Orthorhombic HfV5 from first principles

This crystal was derived from NbV5 (Cmmm) by replacing Nb by Hf.

Structure relaxed by PBEsol in a DFT program. Relaxed separately: the hybrid HSE06.

Computing times, on virtual CPUs of a shared Intel Xeon server
Method | k-points | One run
PBEsol | 10×10×13 | 2.1 min on 1 CPU
r2SCAN | 10×10×13 | 2.4 min on 1 CPU
HSE06 | 8×8×11 | 1.9 min on 8 CPUs
PBEsol+DMFT (w2dynamics) | 12×8×8 | not given
One run is the wall time to compute the 6-atom cell from scratch, at fixed geometry with those k-points, plus any analysis of its bands, orbitals and charges, which differs between methods. DMFT's k-points and times are for primitive cells, which can have fewer atoms, and one run covers its bands and all the iterations of its loop.

The plasma energy is the unscreened one, from the bands' slopes on the Fermi surface, which was sampled on a fine grid of its own, and not on the k-mesh. It is not the plasmon's energy, which is shifted by transitions between bands. Among metals that have been measured, Drude fits to optical data mostly come within 10% of such values for simple and noble metals. They are up to about 40% lower for transition metals and their compounds, and lower still for strongly correlated ones. The mean over directions is a root mean square. Spin-orbit coupling can matter with Hf: in tests on metals with 5d elements, it lowered the plasma energy by 5% typically and 17% at most. The product ρλ of resistivity and mean free path follows from the Fermi surface alone, which was sampled on a fine grid of its own, and not on the k-mesh. It assumes one mean free path λ for all electrons, and gives neither ρ nor λ by itself. The smaller it is, the less resistivity a thin film's or wire's surfaces add. As a guide to real films it is rough: among metals that have been measured, fits to resistivity against thickness match it for some, and are larger for most, at times tenfold. The mean over directions is a harmonic one. Spin-orbit coupling can matter with Hf: in tests on W and Pt, it raised ρλ by 10 to 25%. HSE06 tends to make a metal's bands too wide and its moments too large, so a GGA is often nearer to measurement.

The crystal is orthorhombic (Cmmm). Its primitive cell in POSCAR format:
HfV5
1.0
2.218 -6.3604 0
2.218 6.3604 0
0 0 3.0489
V Hf
5 1
Direct
0.5 0.5 0.5
0.6679 0.3321 0
0.3321 0.6679 0
0.8165 0.1835 0.5
0.1835 0.8165 0.5
0 0 0

Property | Method and value
Formation energy (eV/atom) | PBEsol gives 0.121, HSE06 gives 0.142
Volume per atom (Å³) | PBEsol gives 14.34, HSE06 gives 14.67
Drude plasma energy (mean over directions), in eV | PBEsol gives 5.43
Resistivity times mean free path, ρλ (mean over directions), in 10⁻¹⁶ Ω m² | PBEsol gives 5.41

It has no band gap in PBEsol, and the states at the Fermi level are mainly V d. It has none in HSE06 either. Dynamical mean-field theory (PBEsol+DMFT in w2dynamics; U = 4.9 eV and J = 0.64 eV on V d) describes the paramagnet at 600 K. Such results depend on U and J. The paramagnet is a Fermi liquid. It has a mass enhancement of 1.4 and unscreened d moments of up to 0.7 μB.

At 0 K, PBEsol finds an imaginary vibration in a supercell of 216 atoms, which may only come from too few k-points. In PBEsol it is unstable against its elements.